Relaxed structures: In3AlN4

Biaxial strain was applied to In3AlN4 in the (001) plane. Positive strain is tensile. Indices refer to the conventional cell of the ordered crystal (Cm). On the hexagonal axes of the simpler crystal in which Al and In aren't told apart, (001) is of the type {10-11}. The atoms and the rest of the lattice relaxed, so that the only stress is the imposed one.

In3AlN4 (Cm), relaxed in TPSS (VASP):
{"group": "Cm", "cell": {"a": 12.685, "b": 3.446, "c": 5.994, "beta": 117.82}, "sites": [["Al", "2a", 0.2515, 0.5, 0.0895], ["In", "2a", 0.0083, 0, 0.6731], ["In", "2a", 0.25, 0, 0.5779], ["In", "2a", 0.4939, 0, 0.1625], ["N", "2a", 0.189, 0.5, 0.3265], ["N", "2a", 0.2049, 0, 0.8978], ["N", "2a", 0.4222, 0.5, 0.2625], ["N", "2a", 0.4403, 0, 0.77]]}

In3AlN4 (Cm), relaxed in RPBE (SIESTA):
{"group": "Cm", "cell": {"a": 12.85, "b": 3.492, "c": 6.072, "beta": 117.79}, "sites": [["Al", "2a", 0.2482, 0, 0.9097], ["In", "2a", 0.0067, 0.5, 0.8382], ["In", "2a", 0.2499, 0.5, 0.4231], ["In", "2a", 0.4916, 0.5, 0.326], ["N", "2a", 0.0597, 0.5, 0.2301], ["N", "2a", 0.0775, 0, 0.737], ["N", "2a", 0.2952, 0.5, 0.1024], ["N", "2a", 0.3112, 0, 0.6734]]}

In3AlN4 (Cm), -1.5% biaxial strain in the (001) plane, relaxed in r2SCAN (VASP):
{"group": "Cm", "cell": {"a": 12.416, "b": 3.372, "c": 5.993, "beta": 117.05}, "sites": [["Al", "2a", 0.2485, 0, 0.9097], ["In", "2a", 0.0063, 0.5, 0.8412], ["In", "2a", 0.2502, 0.5, 0.4214], ["In", "2a", 0.492, 0.5, 0.3308], ["N", "2a", 0.0597, 0.5, 0.2278], ["N", "2a", 0.077, 0, 0.7341], ["N", "2a", 0.2955, 0.5, 0.1034], ["N", "2a", 0.3109, 0, 0.6716]]}

In3AlN4 (Cm), -1.5% biaxial strain in the (001) plane, relaxed in PBEsol (Quantum ESPRESSO):
{"group": "Cm", "cell": {"a": 12.406, "b": 3.367, "c": 5.982, "beta": 117.04}, "sites": [["Al", "2a", 0.2512, 0.5, 0.0892], ["In", "2a", 0.008, 0, 0.669], ["In", "2a", 0.2498, 0, 0.5789], ["In", "2a", 0.4942, 0, 0.1596], ["N", "2a", 0.1891, 0.5, 0.3292], ["N", "2a", 0.2042, 0, 0.8954], ["N", "2a", 0.4233, 0.5, 0.2662], ["N", "2a", 0.4402, 0, 0.7725]]}

In3AlN4 (Cm), -1.5% biaxial strain in the (001) plane, relaxed in TPSS (VASP):
{"group": "Cm", "cell": {"a": 12.495, "b": 3.394, "c": 6.034, "beta": 117.0}, "sites": [["Al", "2a", 0.2513, 0.5, 0.0901], ["In", "2a", 0.0087, 0, 0.6692], ["In", "2a", 0.2498, 0, 0.5784], ["In", "2a", 0.4935, 0, 0.1588], ["N", "2a", 0.1889, 0.5, 0.3272], ["N", "2a", 0.2054, 0, 0.8984], ["N", "2a", 0.4222, 0.5, 0.2658], ["N", "2a", 0.4404, 0, 0.7722]]}

In3AlN4 (Cm), -1.5% biaxial strain in the (001) plane, relaxed in RPBE (SIESTA):
{"group": "Cm", "cell": {"a": 12.657, "b": 3.439, "c": 6.105, "beta": 117.02}, "sites": [["Al", "2a", 0.2484, 0, 0.9096], ["In", "2a", 0.007, 0.5, 0.8412], ["In", "2a", 0.2501, 0.5, 0.4229], ["In", "2a", 0.4913, 0.5, 0.3294], ["N", "2a", 0.0596, 0.5, 0.2278], ["N", "2a", 0.0775, 0, 0.734], ["N", "2a", 0.2948, 0.5, 0.1021], ["N", "2a", 0.3113, 0, 0.6731]]}

In3AlN4 (Cm), -0.75% biaxial strain in the (001) plane, relaxed in r2SCAN (VASP):
{"group": "Cm", "cell": {"a": 12.51, "b": 3.398, "c": 5.974, "beta": 117.45}, "sites": [["Al", "2a", 0.2516, 0.5, 0.09], ["In", "2a", 0.0078, 0, 0.6711], ["In", "2a", 0.25, 0, 0.5784], ["In", "2a", 0.4939, 0, 0.1606], ["N", "2a", 0.1892, 0.5, 0.3281], ["N", "2a", 0.2043, 0, 0.8962], ["N", "2a", 0.423, 0.5, 0.2644], ["N", "2a", 0.4402, 0, 0.7712]]}

In3AlN4 (Cm), -0.75% biaxial strain in the (001) plane, relaxed in PBEsol (Quantum ESPRESSO):
{"group": "Cm", "cell": {"a": 12.5, "b": 3.393, "c": 5.962, "beta": 117.45}, "sites": [["Al", "2a", 0.2487, 0, 0.9111], ["In", "2a", 0.0056, 0.5, 0.8385], ["In", "2a", 0.2501, 0.5, 0.4213], ["In", "2a", 0.4922, 0.5, 0.3291], ["N", "2a", 0.0598, 0.5, 0.2286], ["N", "2a", 0.0766, 0, 0.7354], ["N", "2a", 0.2961, 0.5, 0.1049], ["N", "2a", 0.3109, 0, 0.6711]]}

In3AlN4 (Cm), -0.75% biaxial strain in the (001) plane, relaxed in TPSS (VASP):
{"group": "Cm", "cell": {"a": 12.59, "b": 3.42, "c": 6.014, "beta": 117.41}, "sites": [["Al", "2a", 0.2514, 0.5, 0.0898], ["In", "2a", 0.0085, 0, 0.6712], ["In", "2a", 0.2499, 0, 0.5782], ["In", "2a", 0.4937, 0, 0.1607], ["N", "2a", 0.1889, 0.5, 0.3268], ["N", "2a", 0.2051, 0, 0.8981], ["N", "2a", 0.4222, 0.5, 0.2642], ["N", "2a", 0.4403, 0, 0.7711]]}

In3AlN4 (Cm), -0.75% biaxial strain in the (001) plane, relaxed in RPBE (SIESTA):
{"group": "Cm", "cell": {"a": 12.753, "b": 3.466, "c": 6.089, "beta": 117.41}, "sites": [["Al", "2a", 0.2483, 0, 0.9097], ["In", "2a", 0.0069, 0.5, 0.8396], ["In", "2a", 0.25, 0.5, 0.423], ["In", "2a", 0.4915, 0.5, 0.3277], ["N", "2a", 0.0596, 0.5, 0.2289], ["N", "2a", 0.0775, 0, 0.7355], ["N", "2a", 0.295, 0.5, 0.1023], ["N", "2a", 0.3113, 0, 0.6733]]}

In3AlN4 (Cm), +0.75% biaxial strain in the (001) plane, relaxed in r2SCAN (VASP):
{"group": "Cm", "cell": {"a": 12.63, "b": 3.449, "c": 5.936, "beta": 117.66}, "sites": [["Al", "2a", 0.2482, 0, 0.5859], ["In", "2a", 0.0057, 0.5, 0.1755], ["In", "2a", 0.2498, 0.5, 0.0776], ["In", "2a", 0.4925, 0.5, 0.6598], ["N", "2a", 0.0599, 0.5, 0.8887], ["N", "2a", 0.077, 0, 0.4152], ["N", "2a", 0.2962, 0.5, 0.4881], ["N", "2a", 0.3107, 0, 0.9492]]}

In3AlN4 (Cm), +0.75% biaxial strain in the (001) plane, relaxed in PBEsol (Quantum ESPRESSO):
{"group": "Cm", "cell": {"a": 12.609, "b": 3.444, "c": 5.923, "beta": 117.58}, "sites": [["Al", "2a", 0.2485, 0, 0.5854], ["In", "2a", 0.0052, 0.5, 0.1754], ["In", "2a", 0.2498, 0.5, 0.078], ["In", "2a", 0.4925, 0.5, 0.6596], ["N", "2a", 0.0599, 0.5, 0.8888], ["N", "2a", 0.0767, 0, 0.4146], ["N", "2a", 0.2965, 0.5, 0.4879], ["N", "2a", 0.3108, 0, 0.9502]]}

In3AlN4 (Cm), +0.75% biaxial strain in the (001) plane, relaxed in TPSS (VASP):
{"group": "Cm", "cell": {"a": 12.712, "b": 3.471, "c": 5.974, "beta": 117.66}, "sites": [["Al", "2a", 0.2483, 0, 0.586], ["In", "2a", 0.0059, 0.5, 0.1761], ["In", "2a", 0.2499, 0.5, 0.0776], ["In", "2a", 0.4919, 0.5, 0.6588], ["N", "2a", 0.0598, 0.5, 0.8883], ["N", "2a", 0.0778, 0, 0.4165], ["N", "2a", 0.2953, 0.5, 0.4883], ["N", "2a", 0.311, 0, 0.9484]]}

In3AlN4 (Cm), +0.75% biaxial strain in the (001) plane, relaxed in RPBE (SIESTA):
{"group": "Cm", "cell": {"a": 12.89, "b": 3.518, "c": 6.054, "beta": 117.71}, "sites": [["Al", "2a", 0.248, 0, 0.5863], ["In", "2a", 0.0066, 0.5, 0.1763], ["In", "2a", 0.2498, 0.5, 0.0764], ["In", "2a", 0.4917, 0.5, 0.6591], ["N", "2a", 0.0597, 0.5, 0.8881], ["N", "2a", 0.0775, 0, 0.4164], ["N", "2a", 0.2955, 0.5, 0.4884], ["N", "2a", 0.3111, 0, 0.9489]]}

In3AlN4 (Cm), +1.5% biaxial strain in the (001) plane, relaxed in r2SCAN (VASP):
{"group": "Cm", "cell": {"a": 12.592, "b": 3.475, "c": 5.917, "beta": 116.92}, "sites": [["Al", "2a", 0.2481, 0, 0.5855], ["In", "2a", 0.0055, 0.5, 0.1768], ["In", "2a", 0.2497, 0.5, 0.0772], ["In", "2a", 0.4926, 0.5, 0.6618], ["N", "2a", 0.0599, 0.5, 0.8876], ["N", "2a", 0.0771, 0, 0.4137], ["N", "2a", 0.2964, 0.5, 0.4885], ["N", "2a", 0.3107, 0, 0.9491]]}

In3AlN4 (Cm), +1.5% biaxial strain in the (001) plane, relaxed in PBEsol (Quantum ESPRESSO):
{"group": "Cm", "cell": {"a": 12.569, "b": 3.47, "c": 5.904, "beta": 116.83}, "sites": [["Al", "2a", 0.2484, 0, 0.5851], ["In", "2a", 0.005, 0.5, 0.1767], ["In", "2a", 0.2497, 0.5, 0.0776], ["In", "2a", 0.4926, 0.5, 0.6616], ["N", "2a", 0.06, 0.5, 0.8876], ["N", "2a", 0.0767, 0, 0.413], ["N", "2a", 0.2968, 0.5, 0.4883], ["N", "2a", 0.3108, 0, 0.9501]]}

In3AlN4 (Cm), +1.5% biaxial strain in the (001) plane, relaxed in TPSS (VASP):
{"group": "Cm", "cell": {"a": 12.67, "b": 3.497, "c": 5.953, "beta": 116.9}, "sites": [["Al", "2a", 0.2482, 0, 0.5856], ["In", "2a", 0.0057, 0.5, 0.1775], ["In", "2a", 0.2498, 0.5, 0.0772], ["In", "2a", 0.492, 0.5, 0.661], ["N", "2a", 0.0599, 0.5, 0.8871], ["N", "2a", 0.0779, 0, 0.4148], ["N", "2a", 0.2955, 0.5, 0.4887], ["N", "2a", 0.311, 0, 0.9481]]}

In3AlN4 (Cm), +1.5% biaxial strain in the (001) plane, relaxed in RPBE (SIESTA):
{"group": "Cm", "cell": {"a": 12.856, "b": 3.544, "c": 6.036, "beta": 117.0}, "sites": [["Al", "2a", 0.2479, 0, 0.5861], ["In", "2a", 0.0064, 0.5, 0.1774], ["In", "2a", 0.2497, 0.5, 0.076], ["In", "2a", 0.4918, 0.5, 0.6609], ["N", "2a", 0.0598, 0.5, 0.887], ["N", "2a", 0.0776, 0, 0.4149], ["N", "2a", 0.2957, 0.5, 0.4888], ["N", "2a", 0.3111, 0, 0.9488]]}

In3AlN4 (Cm), +1.5% biaxial strain in the (001) plane, other dimensions held, relaxed in r2SCAN (VASP):
{"group": "Cm", "cell": {"a": 12.728, "b": 3.475, "c": 5.975, "beta": 117.64}, "sites": [["Al", "2a", 0.2481, 0, 0.586], ["In", "2a", 0.0056, 0.5, 0.1751], ["In", "2a", 0.2496, 0.5, 0.0773], ["In", "2a", 0.4929, 0.5, 0.6603], ["N", "2a", 0.0599, 0.5, 0.8887], ["N", "2a", 0.077, 0, 0.4148], ["N", "2a", 0.2966, 0.5, 0.4885], ["N", "2a", 0.3105, 0, 0.9493]]}

In3AlN4 (Cm), +1.5% biaxial strain in the (001) plane, other dimensions held, relaxed in PBEsol (Quantum ESPRESSO):
{"group": "Cm", "cell": {"a": 12.709, "b": 3.47, "c": 5.962, "beta": 117.57}, "sites": [["Al", "2a", 0.2484, 0, 0.5856], ["In", "2a", 0.0051, 0.5, 0.175], ["In", "2a", 0.2496, 0.5, 0.0778], ["In", "2a", 0.4929, 0.5, 0.6601], ["N", "2a", 0.0599, 0.5, 0.8888], ["N", "2a", 0.0766, 0, 0.4141], ["N", "2a", 0.2969, 0.5, 0.4883], ["N", "2a", 0.3106, 0, 0.9504]]}

In3AlN4 (Cm), +1.5% biaxial strain in the (001) plane, other dimensions held, relaxed in TPSS (VASP):
{"group": "Cm", "cell": {"a": 12.813, "b": 3.497, "c": 6.014, "beta": 117.66}, "sites": [["Al", "2a", 0.2482, 0, 0.5861], ["In", "2a", 0.0058, 0.5, 0.1757], ["In", "2a", 0.2497, 0.5, 0.0773], ["In", "2a", 0.4922, 0.5, 0.6593], ["N", "2a", 0.0598, 0.5, 0.8883], ["N", "2a", 0.0777, 0, 0.416], ["N", "2a", 0.2957, 0.5, 0.4888], ["N", "2a", 0.3108, 0, 0.9485]]}

In3AlN4 (Cm), +1.5% biaxial strain in the (001) plane, other dimensions held, relaxed in RPBE (SIESTA):
{"group": "Cm", "cell": {"a": 12.986, "b": 3.544, "c": 6.092, "beta": 117.67}, "sites": [["Al", "2a", 0.2479, 0, 0.5865], ["In", "2a", 0.0066, 0.5, 0.176], ["In", "2a", 0.2496, 0.5, 0.0761], ["In", "2a", 0.492, 0.5, 0.6596], ["N", "2a", 0.0597, 0.5, 0.8881], ["N", "2a", 0.0775, 0, 0.4159], ["N", "2a", 0.2958, 0.5, 0.4889], ["N", "2a", 0.3109, 0, 0.949]]}
